Trigonal NbCrW2Os12 from first principles

This crystal was modelled from WIr3 (P63/mmc) by making a 2 + 2 superlattice of W and Nb (0001) planes, then replacing Ir by Os, then replacing 50% of the Nb by Cr in an ordered pattern.

Method
VASP relaxed the cell in r2SCAN, with PBE PAW potentials (Cr, Nb_sv, W_sv, Os), a 450 eV cutoff, Gaussian smearing of 0.1 eV. A copy was also relaxed with the machine-learned potential MACE-MPA-0.

Computing times, on virtual CPUs of a shared Intel Xeon server
Method | k-points | One run
r2SCAN (VASP) | 7×7×4 | not given
r2SCAN (GPAW) | 7×7×4 | 28 min on 8 CPUs
MACE-MPA-0 | n/a | under 1 s on 1 CPU
One run is the wall time to compute the 16-atom cell from scratch, at fixed geometry with those k-points, plus any analysis of its bands, orbitals and charges, which differs between methods.

The properties listed below are for a state with no moment on Cr. The density of states is a broadened average over interpolated bands, and can be 20% or more from the value at the Fermi level itself.

Structure
data_NbCrW2Os12
_symmetry_space_group_name_H-M 'P3m1'
_symmetry_Int_Tables_number 156
_cell_length_a 5.505
_cell_length_b 5.505
_cell_length_c 8.755
_cell_angle_alpha 90
_cell_angle_beta 90
_cell_angle_gamma 120
loop_
_atom_site_label
_atom_site_fract_x
_atom_site_fract_y
_atom_site_fract_z
Cr1 0.6667 0.3333 0.1289
W1 0.6667 0.3333 0.6212
Nb1 0.3333 0.6667 0.3777
W2 0.3333 0.6667 0.8724
Os1 0.1656 0.3313 0.1222
Os2 0.1643 0.3287 0.6281
Os3 0.336 0.168 0.3704
Os4 0.3389 0.1695 0.8792

Properties
Method | Formation energy (eV/atom) | Volume per atom (Å³) | Bulk modulus (GPa) | Density of states within 0.4 eV of E_F (states/eV per atom)
r2SCAN | −0.019 | 14.36 | n/a | 0.83
MACE-MPA-0 | −0.051 | 14.67 | 371 | n/a

It has no band gap in r2SCAN, and the states at the Fermi level are mainly Os d.

Stability
At 0 K, MACE-MPA-0 finds no imaginary vibration in a supercell of 64 atoms. Its r2SCAN energy of mixing from NbWOs6 and CrWOs6 in the P-3m1 structure is +9 meV/atom.